Relaxed structures: CoNi2Al3

The amount of Au in CoNi2Al3 was varied, by putting it in place of one Ni atom in cells of 36, 18 and 12 atoms. In each cell the atoms and the lattice relaxed.

Au substituting for Ni in CoNi2Al3 (P-3m1), 8.33% Au, relaxed in PBEsol:
{"group": "P31m", "cell": {"a": 7.024, "c": 9.961}, "sites": [["Al", "1a", 0, 0, 0.0939], ["Al", "1a", 0, 0, 0.5731], ["Al", "2b", "1/3", "2/3", 0.0839], ["Al", "2b", "1/3", "2/3", 0.5816], ["Al", "3c", 0, 0.3342, 0.2504], ["Al", "3c", 0, 0.3468, 0.7456], ["Al", "3c", 0, 0.6527, 0.9216], ["Al", "3c", 0, 0.666, 0.4168], ["Au", "1a", 0, 0, 0.8354], ["Co", "3c", 0, 0.3283, 0.0016], ["Co", "3c", 0, 0.3333, 0.4985], ["Ni", "1a", 0, 0, 0.3354], ["Ni", "2b", "1/3", "2/3", 0.3354], ["Ni", "2b", "1/3", "2/3", 0.8363], ["Ni", "3c", 0, 0.6667, 0.1659], ["Ni", "3c", 0, 0.6713, 0.6623]]}

Au substituting for Ni in CoNi2Al3 (P-3m1), 16.7% Au, relaxed in PBEsol:
18
Lattice="-4.0798 0 5.013 2.0399 -3.5332 5.013 2.0399 3.5332 5.013" pbc="T T T"
Al -0.082 -0.042 2.544
Co -4.041 0.017 5.012
Co -0.034 0.025 5.012
Al -2.041 -1.276 5.808
Al 1.955 -1.127 5.808
Al 0.086 2.404 5.808
Ni 0 -2.355 6.596
Au -2.04 1.178 6.66
Ni 2.04 1.178 6.717
Al 0.078 -0.05 7.556
Ni 2.075 -1.195 8.387
Ni -2.042 -1.138 8.387
Ni -0.033 2.333 8.387
Al 0 -2.355 9.075
Al 2.04 1.178 9.191
Al -2.04 1.178 9.302
Co -0.005 -0.042 10.025
Al 0.005 0.092 12.569

Au substituting for Ni in CoNi2Al3 (P-3m1), 25% Au, relaxed in PBEsol:
12
Lattice="2.0434 -3.5392 0 2.0434 3.5392 0 0 0 10.219" pbc="T T T"
Al 2.043 -1.18 0.654
Au 2.043 1.18 1.664
Al 0 0 2.746
Ni 2.043 -1.18 3.568
Al 2.043 1.18 4.38
Co 0 0 5.172
Al 2.043 -1.18 5.984
Ni 2.043 1.18 6.786
Al 0 0 7.641
Ni 2.043 -1.18 8.478
Al 2.043 1.18 9.234
Co 0 0 10.115

Au substituting for Ni in CoNi2Al3 (P-3m1), 25% Au, relaxed in r2SCAN:
12
Lattice="2.0444 -3.541 0 2.0444 3.541 0 0 0 10.2342" pbc="T T T"
Al 2.044 -1.18 0.653
Au 2.044 1.18 1.66
Al 0 0 2.754
Ni 2.044 -1.18 3.591
Al 2.044 1.18 4.383
Co 0 0 5.185
Al 2.044 -1.18 5.996
Ni 2.044 1.18 6.79
Al 0 0 7.652
Ni 2.044 -1.18 8.496
Al 2.044 1.18 9.246
Co 0 0 10.118
